Computed properties of VMoC2 (P3m1)

This crystal was modelled from MoN (P63/mmc) by replacing N by C, then making a 2 + 2 superlattice of Mo and V (0001) planes.

VASP relaxed the cell in PBEsol, with PBE PAW potentials (C, V_sv, Mo_sv), a 520 eV cutoff, Gaussian smearing of 0.1 eV. A copy was also relaxed with the machine-learned potential PET-OMat-S.

Computing times, on virtual CPUs of a shared Intel Xeon server
Method | k-points | One run
PBEsol (VASP) | 14×14×3 | not given
rSCAN (GPAW) | 14×14×3 | 1.8 min on 6 CPUs
PET-OMat-S | n/a | under 1 s on 1 CPU
One run is the wall time to compute the 8-atom cell from scratch, at fixed geometry with those k-points, plus any analysis of its bands, orbitals and charges, which differs between methods.

The formation energy's elemental references include diamond-cubic C. The density of states is a broadened average over interpolated bands, and can be 20% or more from the value at the Fermi level itself.

Method | Formation energy (eV/atom) | Volume per atom (Å³) | Bulk modulus (GPa) | Density of states within 0.4 eV of E_F (states/eV per atom)
PBEsol | −0.164 | 9.68 | n/a | 0.63
PET-OMat-S | −0.189 | 9.88 | 324 | n/a

It has no band gap in PBEsol, and the states at the Fermi level are mainly V d and Mo d.

At 0 K, PET-OMat-S finds no imaginary vibration in a supercell of 32 atoms.

The crystal is trigonal, P3m1 (No. 156), with a = 2.868 Å, c = 10.876 Å. Its sites are C 1b (1/3, 2/3, 0.3785), 1c (2/3, 1/3, 0.6147), 1c (2/3, 1/3, 0.8708), 1b (1/3, 2/3, 0.1355); V 1a (0, 0, 0.2572), 1a (0, 0, 0.4940); Mo 1a (0, 0, 0.7437), 1a (0, 0, 0.0055).